Monoclinic HfV2TiN2 from first principles

HfV2TiN2 was derived from HfZr2TiN2 (Pm; itself made from Hf2N by substitution) by replacing Zr by V.

Structure relaxed by r2SCAN in the program VASP. Relaxed separately: the machine-learned potential SevenNet-l3i5.

Computing times, on virtual CPUs of a shared Intel Xeon server
Method | k-points | One run
r2SCAN (VASP) | 7×11×7 | 4.1 min on 2 CPUs
SCAN (VASP) | 7×11×7 | 4.8 min on 2 CPUs
SevenNet-l3i5 | n/a | under 1 s on 1 CPU
One run is the wall time to compute the 6-atom cell from scratch, at fixed geometry with those k-points, plus any analysis of its bands, orbitals and charges, which differs between methods.

The density of states is a broadened average over interpolated bands, and can be 20% or more from the value at the Fermi level itself. A review of the runs doubts the volume per atom, density of states and formation energy from r2SCAN (VASP) and SCAN (VASP), as the cell's symmetry or starting geometry may have kept it from a lower structure.

The crystal is monoclinic (Pm). Its primitive cell in fractional coordinates:
a, b, c = 4.865, 3.031, 4.943 Å; α, β, γ = 90°, 92.21°, 90°
N 0.9782 0 0.0117
N 0.5204 0.5 0.4912
Ti 0.292 0 0.3009
V 0.7079 0 0.6997
V 0.7883 0.5 0.2016
Hf 0.2133 0.5 0.7949

Method | Formation energy (eV/atom) | Volume per atom (Å³) | Bulk modulus (GPa) | Density of states at E_F (states/eV per atom)
r2SCAN | −1.177 | 12.14 | n/a | 0.67
SevenNet-l3i5 | −1.079 | 12.11 | 222 | n/a

It has no band gap in r2SCAN, and the states at the Fermi level are mainly V d.

At 0 K, SevenNet-l3i5 finds no imaginary vibration in a supercell of 48 atoms.